Relaxed structures: NaCuH2O2

In NaCuH2O2, every Na atom was replaced by K, Ag or In. Each began in the structure of NaCuH2O2, and the atoms and the lattice relaxed within its symmetry.

NaCuH2O2 (C2), unstable to distortion according to a learned potential, relaxed in PBEsol (VASP):
{"group": "C2", "cell": {"a": 6.077, "b": 6.077, "c": 2.941, "beta": 90.27}, "sites": [["Cu", "2b", 0, 0.4466, 0.5], ["H", "4c", 0.2488, 0.1971, 0.9766], ["Na", "2b", 0, 0.9458, 0.5], ["O", "4c", 0.2497, 0.1956, 0.312]]}

KCuH2O2 (C2), unstable to distortion according to a learned potential, relaxed in PBEsol (VASP):
{"group": "C2", "cell": {"a": 7.238, "b": 6.027, "c": 3.971, "beta": 107.42}, "sites": [["Cu", "2b", 0, 0.5607, 0.5], ["H", "4c", 0.2318, 0.7138, 0.9521], ["K", "2b", 0, 0.0554, 0.5], ["O", "4c", 0.2313, 0.567, 0.8417]]}

InCuH2O2 (C2), held on the lattice of NaCuH2O2, relaxed in PBEsol (VASP):
{"group": "C2", "cell": {"a": 6.077, "b": 6.078, "c": 2.941, "beta": 90.28}, "sites": [["Cu", "2b", 0, 0.4746, 0.5], ["H", "4c", 0.2327, 0.1945, 0.9873], ["In", "2b", 0, 0.9008, 0.5], ["O", "4c", 0.1763, 0.2066, 0.3004]]}
